Orthorhombic MgLa3Pt2AuIn2 from first principles

The starting structure is a calculated one from the Open Quantum Materials Database.

r2SCAN: meta-GGA DFT (our DFT code), gave the structure
HSE06: hybrid DFT (our DFT code), at the r2SCAN geometry
PBEsol: plane-wave DFT (our DFT code), relaxed for itself

Computing times, on virtual CPUs of a shared AMD EPYC server
Method | k-points | One run
r2SCAN (our DFT code) | 8×5×5 | 1.8 min on 1 CPU
r2SCAN (VASP) | 8×5×5 | not given
PBEsol (our DFT code) | 8×5×5 | 70 s on 1 CPU
r2SCAN+SOC (our DFT code) | 8×5×5 | 1.9 min on 2 CPUs
HSE06 (our DFT code) | 8×5×5 | 79 s on 8 CPUs
One run is the wall time to compute the 9-atom cell from scratch, at fixed geometry with those k-points, plus any analysis of its bands, orbitals and charges, which differs between methods.

HSE06 tends to make a metal's bands too wide and its moments too large, so a GGA is often nearer to measurement. The density of states is a broadened average over interpolated bands, and can be 20% or more from the value at the Fermi level itself.

The crystal is orthorhombic (Amm2). Its primitive cell in JSON:
{"lattice_angstrom": [[4.2249, 0.0, 0.0], [0.0, 6.7008, 3.8569], [0.0, -6.7008, 3.8569]], "species": ["Mg", "In", "In", "La", "La", "La", "Pt", "Pt", "Au"], "fractional": [[0.5, 0.6579, 0.6579], [0.5, 0.4105, 0.1673], [0.5, 0.1673, 0.4105], [0.0, 0.9959, 0.9959], [0.0, 0.8315, 0.4086], [0.0, 0.4086, 0.8315], [0.5, 0.073, 0.7433], [0.5, 0.7433, 0.073], [0.0, 0.4304, 0.4304]]}

At 0 K, PBEsol finds no imaginary vibration at the zone centre.

Formation energy (eV/atom): r2SCAN gives −0.982, PBEsol gives −0.876
Volume per atom (Å³): r2SCAN gives 24.26, PBEsol gives 23.45
Bulk modulus (GPa): PBEsol gives 86
Density of states at E_F (states/eV per atom): r2SCAN gives 0.67, HSE06 gives 0.58, PBEsol gives 0.69
Shear modulus (GPa): PBEsol gives 29
Debye temperature from elasticity (K): PBEsol gives 201

It has no band gap in r2SCAN. It has none in HSE06 either.